Magnetic moments of Fe2Mn2O7 (Fdd2)

The starting structure is that of Cu2V2O7 (Fdd2), with V replaced by Fe, and Cu replaced by Mn.

VASP relaxed the atoms and the lattice in PBE+U, with PBE PAW potentials (O, Mn_pv, Fe_pv), a 520 eV cutoff, Gaussian smearing of 0.05 eV, U = 3.9 eV on Mn d, U = 5.3 eV on Fe d and 4×4×4 k-points along the computed cell's own vectors. r2SCAN was run once at that geometry, with no U, from the same starting spins. The spins are collinear and spin–orbit coupling is left out, so no moment has an orbital part. An atom's moment is the part within a sphere round it, so the atoms' moments needn't add up to the cell's. In a test, such moments on V to Ni lay typically 0.2 to 0.4 μB from measured ordered moments. In a test, a search of spin orders like the one below ended with antiparallel spins for three in four known antiferromagnets, and with parallel ones for seven in eight ferromagnets.

Computing times, on virtual CPUs of a shared Intel Xeon server
Method | k-points | Work | Runs | Total CPU time
PBE+U (VASP) | 4×4×4 | 1 cell of 22 atoms, relaxed | 9 | 6 h
r2SCAN (VASP) | 4×4×4 | 1 cell of 22 atoms, fixed geometry | 1 | 86 min
A total includes any relaxation, mostly from another method's geometry, and further runs for band edges, spin states, other properties or references, whose cells and meshes can differ.

The PBE+U formation energy is against the pure elements, each relaxed by the same method but with no U on Mn or Fe. It includes the fitted corrections of Wang et al. (2021) that the Materials Project uses: −0.687 eV for each O, −1.668 eV for each Mn and −2.256 eV for each Fe. In a test on known compounds, such values lay typically 0.05 eV per atom from measured enthalpies, and over 0.18 in one case of ten. It doesn't show whether the crystal is stable against other compounds.

Property | Method and value
Net spin moment of the 22-atom cell | PBE+U gives 0.00 μB, r2SCAN gives 0.00 μB
Formation energy | PBE+U gives −1.552 eV/atom
Volume | PBE+U gives 13.05 Å³ per atom

In PBE+U the state given has antiparallel spins that cancel, and a gap at the computed k-points. Its spins started with sizes of 5 μB on Mn and 5 μB on Fe. The crystal was first relaxed from a start with parallel spins, and two other patterns of signs were then tried at that geometry. The lower lay 98 meV per atom of Fe or Mn below the first state, so it was relaxed in its turn and is the one given. The first had parallel spins, with a net moment of 32.00 μB for this cell. An order that wasn't tried may lie lower. The relaxation kept the symmetry of the atoms and their starting spins. Any distortions of under 0.02 Å were then averaged out.

The crystal is orthorhombic (Fdd2). Its 22-atom cell in extended XYZ format, in Å:
22
Lattice="4.479 0 3.3243 4.479 0 -3.3243 0 9.6399 3.3243" pbc="T T T"
O 6.719 4.82 0.385
O 4.479 0 -1.277
O 3.278 6.979 1.874
O 5.68 2.661 -1.45
O 7.92 2.159 0.212
O 5.517 7.481 0.212
O 4.163 7.089 4.814
O 4.796 2.551 1.49
O 2.855 0.245 1.614
O 6.103 9.395 4.938
O 3.863 5.065 -0.049
O 5.095 4.575 3.276
O 6.402 7.37 3.152
O 2.556 2.269 -0.173
Mn 3.751 6.817 0.014
Mn 5.207 2.823 3.339
Mn 2.967 1.997 1.677
Mn 1.512 7.643 1.677
Fe 3.687 5.814 3.409
Fe 5.271 3.826 0.085
Fe 3.031 0.994 -1.577
Fe 5.927 8.646 1.747

Spin moments in μB, in the same order of atoms:
PBE+U: 0.00 0.00 0.06 −0.06 0.06 −0.06 0.04 −0.04 −0.16 0.16 −0.16 0.16 −0.04 0.04 2.95 −2.95 2.95 −2.95 4.13 −4.13 4.13 −4.13
r2SCAN: 0.00 0.00 0.07 −0.07 0.07 −0.07 0.06 −0.06 −0.12 0.11 −0.12 0.11 −0.06 0.06 2.66 −2.66 2.66 −2.66 3.85 −3.85 3.85 −3.85